Hexagonal ScCo2C from first principles

The starting structure is a calculated one, made by putting other elements into a structure from the Materials Project or the Crystallography Open Database and relaxing it with the learned potential PET-OMat.

We optimised the atoms and lattice with plane-wave r2SCAN in VASP, keeping the symmetry. We then ran LDA (VASP) on the result. For comparison we relaxed it with PBEsol (GPAW) and the machine-learned potential SevenNet-0.

Computing times, on virtual CPUs of a shared Intel Xeon server
Method | k-points | One run
r2SCAN (VASP) | 8×8×5 | not given
r2SCAN (GPAW) | 8×8×5 | 4.7 min on 8 CPUs
PBEsol (GPAW) | 8×8×5 | 4.9 min on 4 CPUs
LDA (VASP) | 8×8×5 | not given
rMS-RPBEl (VASP) | 8×8×5 | not given
SevenNet-0 | n/a | under 1 s on 1 CPU
PBEsol+DMFT (w2dynamics) | 8×8×6 | not given
One run is the wall time to compute the 12-atom cell from scratch, at fixed geometry with those k-points, plus any analysis of its bands, orbitals and charges, which differs between methods. DMFT's k-points and times are for primitive cells, which can have fewer atoms, and one run covers its bands and all the iterations of its loop.

The properties listed below are for a state with no moment on Co. The formation energy's elemental references include diamond-cubic C. The density of states is a broadened average over interpolated bands, and can be 20% or more from the value at the Fermi level itself. The k-mesh alone can make changes of about 3% in the density of states, so its trend here is hardly resolved.

Formation energy (eV/atom): r2SCAN gives −0.291, PBEsol gives −0.402, SevenNet-0 gives −0.360
Volume per atom (Å³): r2SCAN gives 11.26, PBEsol gives 11.11, SevenNet-0 gives 11.51
Density of states within 0.4 eV of E_F (states/eV per atom): r2SCAN gives 0.82, PBEsol gives 0.87, LDA gives 0.89

It has no band gap in r2SCAN, and the states at the Fermi level are mainly Co d. Dynamical mean-field theory (PBEsol+DMFT in w2dynamics; U = 7.3 eV and J = 0.88 eV on Co d) describes the paramagnet at 600 K. Such results depend on U and J. The paramagnet is a Fermi liquid. It has a mass enhancement of 1.4 and no large unscreened d moment.

At 0 K, SevenNet-0 finds it unstable against strain.

The crystal is hexagonal (P6222). Its primitive cell in extended XYZ format, in Å:
12
Lattice="4.0759 0 -2.3532 -4.0759 0 -2.3532 0 7.0456 0" pbc="T T T"
C 2.038 3.523 -1.177
C 0 5.871 -2.353
C -2.038 1.174 -1.177
Sc 2.038 0 -1.177
Sc 0 2.349 -2.353
Sc -2.038 4.697 -1.177
Co -0.604 0 -1.046
Co 2.868 2.349 -2.353
Co -0.604 4.697 -3.66
Co 0.604 0 -3.66
Co -2.868 2.349 -2.353
Co 0.604 4.697 -1.046